Relaxed structures: Ta2VC3

One point defect at a time was put into Ta2VC3: C vacancy (next to 3 Ta and 3 V); V vacancy. The perfect cell has 24 atoms. Its lattice was held, and the atoms relaxed.

A neutral C vacancy (next to 3 Ta and 3 V) in Ta2VC3 (P-3m1), 24-atom cell, relaxed in PBE (GPAW):
{"group": "P3m1", "cell": {"a": 6.231, "c": 7.53}, "sites": [["C", "1b", "1/3", "2/3", 0.5046], ["C", "1c", "2/3", "1/3", 0.155], ["C", "3d", 0.1656, 0.3311, 0.1522], ["C", "3d", 0.3321, 0.1661, 0.4999], ["C", "3d", 0.5003, 0.0006, 0.8439], ["Ta", "1a", 0, 0, 0.3135], ["Ta", "1c", "2/3", "1/3", 0.6807], ["Ta", "3d", 0.0009, 0.5005, 0.3259], ["Ta", "3d", 0.1683, 0.3366, 0.6737], ["V", "1b", "1/3", "2/3", 0.9979], ["V", "3d", 0.3538, 0.1769, 0.0055]]}

A neutral V vacancy in Ta2VC3 (P-3m1), 24-atom cell, relaxed in PBE (GPAW):
{"group": "P-3m1", "cell": {"a": 6.231, "c": 7.53}, "sites": [["C", "1b", 0, 0, 0.5], ["C", "2d", "1/3", "2/3", 0.1545], ["C", "3f", 0, 0.5, 0.5], ["C", "6i", 0.1701, 0.3403, 0.8422], ["Ta", "2d", "1/3", "2/3", 0.6637], ["Ta", "6i", 0.1639, 0.3278, 0.3145], ["V", "3e", 0, 0.5, 0]]}
